ScB2YN4 (Pmm2)

ScB2YN4 was derived from ScGa2AlN4 (Pmm2; itself made from GaAlN2 by substitution) by replacing Al by Y, then replacing Ga by B.

HSE06: hybrid DFT (VASP), gave the structure
r2SCAN: meta-GGA DFT (VASP), relaxed for itself
RPA@r2SCAN: random-phase approximation (VASP), at the HSE06 geometry

Computing times, on virtual CPUs of a shared Intel Xeon server
Method | k-points | One run
HSE06 (VASP) | 5×3×4 | not given
r2SCAN (VASP) | 7×4×5 | not given
MS2 (GPAW) | 7×4×5 | 4.8 min on 2 CPUs
r2SCAN50 (VASP) | 4×2×3 | not given
RPA@r2SCAN (VASP) | n/a | not given
One run is the wall time to compute the 8-atom cell from scratch, at fixed geometry with those k-points, plus any analysis of its bands, orbitals and charges, which differs between methods. Semilocal runs correct the energies, forces and stresses of HSE06 (VASP) for a coarse k-mesh, and a single run's time leaves them out. The RPA's time for a cell covers about twenty starts of its program, on the primitive cell and several k-meshes, which count as one run.

A machine-learned potential finds that this structure, once disturbed, distorts and gains at least 694 meV per atom. The RPA's numerical error is about 5 meV per atom in a crystal with a clear gap and 15 in one without, or at times three times that, so it doesn't resolve smaller differences. The HSE06 k-mesh is coarse, which can put its gap about 0.05 eV off.

The crystal is orthorhombic, Pmm2 (No. 25), with a = 2.980 Å, b = 5.997 Å, c = 4.605 Å. Its sites are N 1a (0, 0, 0.159), 2h (1/2, 0.262, 0.821), 1b (0, 1/2, 0.200); Y 1c (1/2, 0, 0.495); Sc 1d (1/2, 1/2, 0.506); B 2g (0, 0.253, 0.999).

Property | Method and value
Band gap (eV) | HSE06 gives 1.27, r2SCAN gives 0.33
Formation energy (eV/atom) | HSE06 gives −0.564, r2SCAN gives −0.653, RPA@r2SCAN gives −0.511
Volume per atom (Å³) | HSE06 gives 10.29, r2SCAN gives 10.39
Harmonic-mean electron mass (m_e) | r2SCAN gives 0.553

r2SCAN50 typically makes a semiconductor's gap 2.2 eV too wide. The hybrid r2SCAN50 in the program VASP disagrees on the band gap, giving 4.17 eV. All-electron WC in the program FLEUR disagrees on the band gap, giving 0.00 eV. The machine-learned potential MACE-MPA-0 has no result, as it relaxes the crystal to another structure.

At 0 K, PBEsol in the program VASP finds it unstable, with imaginary vibration at the zone centre (down to 229i cm⁻¹).